Relaxed structures: Sn2S3Se

In Sn2S3Se, one Sn atom in 8 (site 3 of 4) was replaced by Al or Nb. All runs used one cell of 24 atoms, in which the atoms and the lattice relaxed.

Sn2S3Se (P1), relaxed in PBE+D3(BJ) (GPAW):
24
Lattice="1.6053 -3.7082 -6.2114 1.6055 3.7079 -6.2112 10.5764 -1.8536 6.0357" pbc="T T T"
Sn 4.112 -0.001 -10.002
Se 5.126 -0.001 -7.503
Sn 3.274 -1.855 -6.862
Sn 3.274 1.853 -6.862
Sn 9.249 0.001 -6.454
S 13.777 -1.855 -6.379
S 10.403 -1.853 -5.061
S 7.305 -3.707 -4.737
S 7.305 0.001 -4.737
S 4.183 -1.855 -4.45
S 4.183 1.853 -4.45
Sn 2.506 -0.001 -3.791
Sn 8.466 -1.853 -3.343
Se 12.832 0 -3.324
Sn 8.466 1.855 -3.343
S 9.606 -3.707 -1.934
S 9.606 0.001 -1.934
S 6.502 -1.853 -1.653
S 6.502 1.855 -1.652
Se 3.521 -0.001 -1.292
S 12.172 -1.854 -0.168
Sn 7.643 0.001 -0.242
S 8.798 -1.853 1.15
Se 11.227 0 2.887

Al substituting for Sn (site 3 of 4) in Sn2S3Se (P1), 1 in 8, relaxed in PBE+D3(BJ) (GPAW):
24
Lattice="1.6312 -3.6975 -6.1846 1.6616 3.6995 -6.1779 10.1389 -1.8005 5.8241" pbc="T T T"
Sn 4.132 0.001 -10.001
S 7.964 -1.733 -7.849
Se 5.137 0.01 -7.5
Sn 3.279 -1.842 -6.86
Sn 3.289 1.863 -6.852
Al 9.064 0.032 -6.522
S 10.124 -1.751 -5.17
S 7.194 0.033 -4.907
S 7.076 -3.664 -4.84
S 4.155 -1.843 -4.446
S 4.179 1.844 -4.444
Sn 2.469 0.009 -3.821
Se 12.411 0.054 -3.541
Sn 8.216 -1.823 -3.423
Sn 8.23 1.883 -3.421
S 9.257 -3.672 -1.969
S 9.361 0.028 -2.027
S 6.318 -1.881 -1.67
Se 3.485 0.002 -1.331
S 11.731 -1.789 -0.41
Sn 7.417 0.03 -0.331
S 8.478 -1.906 1.012
Se 10.762 0.068 2.645
S 10.082 -1.787 5.775

Nb substituting for Sn (site 3 of 4) in Sn2S3Se (P1), 1 in 8, spin-polarized, relaxed in PBE+D3(BJ) (GPAW):
24
Lattice="1.5902 -3.7062 -6.2109 1.5915 3.7063 -6.2106 10.4968 -1.8509 6.0394" pbc="T T T"
Sn 4.063 -0.001 -9.993
S 8.074 -1.705 -7.774
Se 5.078 -0.001 -7.5
Sn 3.235 -1.853 -6.855
Sn 3.237 1.852 -6.853
S 13.646 -1.851 -6.365
Nb 9.493 0.003 -6.363
S 10.32 -1.826 -5.091
S 7.341 0.002 -4.882
S 4.15 -1.855 -4.444
S 4.151 1.853 -4.444
Sn 2.474 0 -3.784
Sn 8.308 -1.812 -3.35
Se 12.7 -3.706 -3.313
Se 12.703 0.004 -3.307
Sn 8.308 1.816 -3.35
S 9.512 -3.704 -1.913
S 9.53 0.002 -1.932
S 6.483 -1.996 -1.564
Se 3.496 -0.001 -1.29
Sn 7.497 0.002 -0.332
S 12.05 -1.851 -0.153
S 8.728 -1.877 1.12
S 5.628 0.003 1.449
